Relaxed structures: SnSi4CGe4

One point defect at a time was put into SnSi4CGe4: Si vacancy (site 3 of 4); Si vacancy (site 4 of 4); Ge vacancy (site 4 of 4). The perfect cell has 30 atoms. Its lattice was held, and the atoms relaxed.

SnSi4CGe4 (Cm), relaxed in PBEsol (GPAW):
{"group": "Cm", "cell": {"a": 12.81, "b": 3.782, "c": 9.382, "beta": 119.48}, "sites": [["C", "2a", 0.0809, 0.5, 0.1462], ["Ge", "2a", 0.013, 0, 0.7812], ["Ge", "2a", 0.1972, 0, 0.5237], ["Ge", "2a", 0.3057, 0.5, 0.939], ["Ge", "2a", 0.4114, 0, 0.3688], ["Si", "2a", 0.019, 0, 0.0429], ["Si", "2a", 0.0953, 0.5, 0.3578], ["Si", "2a", 0.2004, 0, 0.7815], ["Si", "2a", 0.409, 0, 0.6203], ["Sn", "2a", 0.2681, 0.5, 0.1887]]}

A neutral Si vacancy (site 3 of 4) in SnSi4CGe4 (Cm), 30-atom cell, relaxed in PBEsol (GPAW):
29
Lattice="7.7491 -3.6277 0 4.5365 7.2546 0 -4.4277 -1.3071 8.1674" pbc="T T T"
Ge 8.769 0.64 0.506
Ge 7.71 4.225 0.506
Ge 2.102 0.62 0.598
Si 3.266 -1.046 1.808
Si 2.174 2.652 1.808
Ge 5.52 -0.24 1.906
Si 8.752 2.584 1.861
Ge 4.504 3.2 1.906
Ge 11.081 3.271 1.873
Si 6.587 -1.969 3.139
Si 4.461 5.23 3.139
Ge 5.325 1.572 3.582
Ge 2.142 -1.413 3.911
Ge 1.031 2.35 3.911
Ge 7.706 2.275 3.999
Si 1.818 0.537 5.208
Si 3.223 -2.999 5.34
Ge 5.49 -2.129 5.254
Si 1.077 4.268 5.34
Ge 3.453 4.769 5.254
Sn -0.818 -0.241 6.64
Sn 5.807 0.162 6.602
Sn 4.964 3.018 6.602
C 2.423 -3.25 7.049
C 1.363 0.402 7.012
C 0.27 4.044 7.049
Si 2.162 -1.347 7.907
Si 1.083 2.305 7.907
Si 7.805 2.304 7.919

A neutral Si vacancy (site 4 of 4) in SnSi4CGe4 (Cm), 30-atom cell, relaxed in PBEsol (GPAW):
29
Lattice="7.7491 -3.6277 0 4.5365 7.2546 0 -4.4277 -1.3071 8.1674" pbc="T T T"
Ge 8.742 0.58 0.491
Ge 7.729 4.328 0.572
Ge 2.779 -0.533 1.422
Si 2.239 2.385 1.527
Ge 5.351 -0.252 1.671
Ge 11.233 3.278 1.667
Si 8.893 2.611 1.821
Ge 4.422 3.366 1.836
Si 6.577 -1.945 2.934
Si 5.508 1.67 3.099
Si 4.422 5.35 3.215
Ge 1.061 2.329 3.682
Ge 2.114 -1.212 3.757
Ge 7.689 2.322 3.937
Ge 5.502 -2.328 5.059
Si 3.159 -2.852 5.173
Si 1.974 0.698 5.223
Ge 4.359 1.403 5.181
Si 1.029 4.218 5.212
Ge 3.227 5.156 5.294
C 2.111 -2.554 6.638
Sn 5.922 -0.212 6.633
Sn 4.851 3.548 6.669
C 1.239 0.531 6.967
C 0.38 3.762 6.962
Sn -1.068 -0.076 7.096
Si 2.066 -1.05 7.737
Si 1.171 2.242 7.861
Si 0.684 5.468 7.886

A neutral Ge vacancy (site 4 of 4) in SnSi4CGe4 (Cm), 30-atom cell, relaxed in PBEsol (GPAW):
29
Lattice="7.7491 -3.6277 0 4.5365 7.2546 0 -4.4277 -1.3071 8.1674" pbc="T T T"
Ge 7.641 4.39 0.55
Ge 8.866 0.591 0.627
Si 2.063 1.984 1.442
Si 3.121 -0.628 1.596
Ge 4.318 3.161 1.691
Ge 11.215 3.4 1.708
Si 8.878 2.71 1.834
Ge 5.517 -0.328 1.853
Si 4.471 5.252 2.97
Si 5.544 1.674 3.136
Si 6.628 -1.994 3.203
Ge 2.162 -1.329 3.738
Ge 1.15 2.228 3.715
Ge 7.742 2.296 3.968
Ge 3.363 5.016 5.097
Si 2.043 0.566 5.239
Ge 4.429 1.277 5.219
Si 1.116 4.147 5.177
Si 3.175 -2.92 5.261
Ge 5.53 -2.49 5.282
Sn 6.011 -0.27 6.707
C 0.394 3.384 6.673
Sn 4.87 3.477 6.693
C 2.391 -2.878 7.016
C 1.349 0.321 6.988
Sn -0.922 -0.398 7.091
Si 1.166 2.095 7.777
Si 2.212 -1.155 7.893
Si 3.581 -4.07 8.023
